Relaxed structures: Al2SiO5

A uniaxial stress strained Al2SiO5 along [100]. Positive strain is tensile. The atoms and the rest of the lattice relaxed, so that the only stress is the imposed one.

Al2SiO5 (P-1), -0.8% uniaxial strain along [100], relaxed in r2SCAN (VASP):
{"group": "P-1", "cell": {"a": 5.524, "b": 7.126, "c": 7.867, "alpha": 106.02, "beta": 90.04, "gamma": 101.0}, "sites": [["Al", "2i", 0.0496, 0.7033, 0.3014], ["Al", "2i", 0.1638, 0.1108, 0.9166], ["Al", "2i", 0.3594, 0.9008, 0.6135], ["Al", "2i", 0.4579, 0.3241, 0.7039], ["O", "2i", 0.0462, 0.7247, 0.5454], ["O", "2i", 0.0639, 0.7167, 0.0647], ["O", "2i", 0.1296, 0.1096, 0.1466], ["O", "2i", 0.1797, 0.1216, 0.6844], ["O", "2i", 0.244, 0.4981, 0.7688], ["O", "2i", 0.2443, 0.5011, 0.2748], ["O", "2i", 0.3338, 0.8912, 0.8473], ["O", "2i", 0.3603, 0.8793, 0.3691], ["O", "2i", 0.4298, 0.2826, 0.4461], ["O", "2i", 0.4645, 0.2912, 0.946], ["Si", "2i", 0.1894, 0.2915, 0.3314], ["Si", "2i", 0.2935, 0.7034, 0.9346]]}

Al2SiO5 (P-1), -0.8% uniaxial strain along [100], relaxed in PBEsol (VASP):
{"group": "P-1", "cell": {"a": 5.542, "b": 7.146, "c": 7.894, "alpha": 106.02, "beta": 90.06, "gamma": 100.99}, "sites": [["Al", "2i", 0.0496, 0.7035, 0.3014], ["Al", "2i", 0.1643, 0.1111, 0.9168], ["Al", "2i", 0.3598, 0.901, 0.6137], ["Al", "2i", 0.458, 0.3245, 0.7039], ["O", "2i", 0.0471, 0.7246, 0.5452], ["O", "2i", 0.0628, 0.7162, 0.0647], ["O", "2i", 0.1292, 0.1087, 0.1465], ["O", "2i", 0.1797, 0.1215, 0.6842], ["O", "2i", 0.2435, 0.4981, 0.768], ["O", "2i", 0.2438, 0.5011, 0.2742], ["O", "2i", 0.3348, 0.892, 0.8475], ["O", "2i", 0.3602, 0.8794, 0.369], ["O", "2i", 0.4302, 0.283, 0.4463], ["O", "2i", 0.4646, 0.292, 0.9459], ["Si", "2i", 0.1888, 0.2913, 0.3313], ["Si", "2i", 0.2931, 0.7034, 0.9346]]}

Al2SiO5 (P-1), -1.6% uniaxial strain along [100], relaxed in r2SCAN (VASP):
{"group": "P-1", "cell": {"a": 5.479, "b": 7.13, "c": 7.884, "alpha": 106.03, "beta": 90.09, "gamma": 100.88}, "sites": [["Al", "2i", 0.0496, 0.7034, 0.3014], ["Al", "2i", 0.1636, 0.1103, 0.9164], ["Al", "2i", 0.3593, 0.9011, 0.6135], ["Al", "2i", 0.4579, 0.3237, 0.7039], ["O", "2i", 0.0467, 0.7244, 0.5454], ["O", "2i", 0.0632, 0.7164, 0.0645], ["O", "2i", 0.1306, 0.1098, 0.1466], ["O", "2i", 0.1789, 0.1211, 0.6842], ["O", "2i", 0.244, 0.4983, 0.7686], ["O", "2i", 0.2441, 0.501, 0.2744], ["O", "2i", 0.3347, 0.8909, 0.8471], ["O", "2i", 0.3597, 0.8797, 0.369], ["O", "2i", 0.4307, 0.283, 0.4466], ["O", "2i", 0.4638, 0.2915, 0.9457], ["Si", "2i", 0.1895, 0.2918, 0.3311], ["Si", "2i", 0.2935, 0.7031, 0.9342]]}

Al2SiO5 (P-1), -1.6% uniaxial strain along [100], relaxed in PBEsol (VASP):
{"group": "P-1", "cell": {"a": 5.497, "b": 7.151, "c": 7.911, "alpha": 106.03, "beta": 90.1, "gamma": 100.87}, "sites": [["Al", "2i", 0.0496, 0.7036, 0.3014], ["Al", "2i", 0.1641, 0.1107, 0.9167], ["Al", "2i", 0.3597, 0.9012, 0.6137], ["Al", "2i", 0.458, 0.3241, 0.7039], ["O", "2i", 0.0477, 0.7243, 0.5452], ["O", "2i", 0.0622, 0.716, 0.0646], ["O", "2i", 0.1302, 0.1089, 0.1465], ["O", "2i", 0.1788, 0.121, 0.684], ["O", "2i", 0.2436, 0.4983, 0.7678], ["O", "2i", 0.2436, 0.501, 0.2738], ["O", "2i", 0.3356, 0.8917, 0.8474], ["O", "2i", 0.3596, 0.8799, 0.369], ["O", "2i", 0.431, 0.2834, 0.4468], ["O", "2i", 0.4639, 0.2923, 0.9455], ["Si", "2i", 0.1889, 0.2916, 0.331], ["Si", "2i", 0.2931, 0.7032, 0.9341]]}

Al2SiO5 (P-1), -2.4% uniaxial strain along [100], relaxed in r2SCAN (VASP):
{"group": "P-1", "cell": {"a": 5.434, "b": 7.134, "c": 7.901, "alpha": 106.05, "beta": 90.13, "gamma": 100.76}, "sites": [["Al", "2i", 0.0495, 0.7035, 0.3014], ["Al", "2i", 0.1634, 0.1099, 0.9163], ["Al", "2i", 0.3592, 0.9014, 0.6135], ["Al", "2i", 0.4579, 0.3233, 0.7038], ["O", "2i", 0.0473, 0.724, 0.5454], ["O", "2i", 0.0625, 0.7162, 0.0644], ["O", "2i", 0.1315, 0.11, 0.1466], ["O", "2i", 0.1781, 0.1206, 0.684], ["O", "2i", 0.244, 0.5008, 0.274], ["O", "2i", 0.2441, 0.4984, 0.7684], ["O", "2i", 0.3356, 0.8906, 0.847], ["O", "2i", 0.3591, 0.8802, 0.369], ["O", "2i", 0.4315, 0.2833, 0.4471], ["O", "2i", 0.4632, 0.2917, 0.9453], ["Si", "2i", 0.1897, 0.292, 0.3308], ["Si", "2i", 0.2935, 0.7029, 0.9338]]}

Al2SiO5 (P-1), -2.4% uniaxial strain along [100], relaxed in PBEsol (VASP):
{"group": "P-1", "cell": {"a": 5.453, "b": 7.155, "c": 7.928, "alpha": 106.04, "beta": 90.16, "gamma": 100.75}, "sites": [["Al", "2i", 0.0495, 0.7036, 0.3014], ["Al", "2i", 0.1639, 0.1101, 0.9165], ["Al", "2i", 0.3597, 0.9015, 0.6137], ["Al", "2i", 0.4579, 0.3237, 0.7038], ["O", "2i", 0.0482, 0.7239, 0.5452], ["O", "2i", 0.0615, 0.7157, 0.0644], ["O", "2i", 0.1312, 0.1091, 0.1465], ["O", "2i", 0.178, 0.1205, 0.6838], ["O", "2i", 0.2435, 0.5008, 0.2734], ["O", "2i", 0.2436, 0.4985, 0.7675], ["O", "2i", 0.3365, 0.8914, 0.8472], ["O", "2i", 0.359, 0.8803, 0.369], ["O", "2i", 0.4318, 0.2838, 0.4474], ["O", "2i", 0.4632, 0.2925, 0.9452], ["Si", "2i", 0.189, 0.2918, 0.3306], ["Si", "2i", 0.2931, 0.7029, 0.9337]]}

Al2SiO5 (P-1), -2.4% uniaxial strain along [100], other dimensions held, relaxed in r2SCAN (VASP):
{"group": "P-1", "cell": {"a": 5.434, "b": 7.116, "c": 7.85, "alpha": 73.98, "beta": 89.99, "gamma": 79.14}, "sites": [["Al", "2i", 0.0495, 0.2967, 0.3013], ["Al", "2i", 0.1632, 0.89, 0.9161], ["Al", "2i", 0.3592, 0.0986, 0.6134], ["Al", "2i", 0.4579, 0.6765, 0.7038], ["O", "2i", 0.0477, 0.2766, 0.5454], ["O", "2i", 0.0619, 0.2845, 0.064], ["O", "2i", 0.1315, 0.8909, 0.1467], ["O", "2i", 0.1778, 0.8796, 0.6831], ["O", "2i", 0.244, 0.4994, 0.273], ["O", "2i", 0.2442, 0.5014, 0.7674], ["O", "2i", 0.3361, 0.1086, 0.8474], ["O", "2i", 0.3592, 0.1195, 0.3684], ["O", "2i", 0.4321, 0.716, 0.4472], ["O", "2i", 0.4629, 0.7077, 0.9456], ["Si", "2i", 0.19, 0.7078, 0.3308], ["Si", "2i", 0.2939, 0.2972, 0.9337]]}

Al2SiO5 (P-1), -2.4% uniaxial strain along [100], other dimensions held, relaxed in PBEsol (VASP):
{"group": "P-1", "cell": {"a": 5.453, "b": 7.136, "c": 7.877, "alpha": 106.02, "beta": 90.01, "gamma": 100.85}, "sites": [["Al", "2i", 0.0494, 0.7034, 0.3013], ["Al", "2i", 0.1638, 0.1103, 0.9164], ["Al", "2i", 0.3597, 0.9015, 0.6136], ["Al", "2i", 0.458, 0.3239, 0.7039], ["O", "2i", 0.0487, 0.7231, 0.5451], ["O", "2i", 0.0607, 0.7149, 0.064], ["O", "2i", 0.1313, 0.1082, 0.1467], ["O", "2i", 0.1778, 0.1202, 0.6829], ["O", "2i", 0.2434, 0.5006, 0.2722], ["O", "2i", 0.2437, 0.4987, 0.7664], ["O", "2i", 0.3371, 0.8922, 0.8477], ["O", "2i", 0.3591, 0.8807, 0.3684], ["O", "2i", 0.4325, 0.2846, 0.4475], ["O", "2i", 0.463, 0.2933, 0.9455], ["Si", "2i", 0.1895, 0.2921, 0.3308], ["Si", "2i", 0.2934, 0.7028, 0.9336]]}
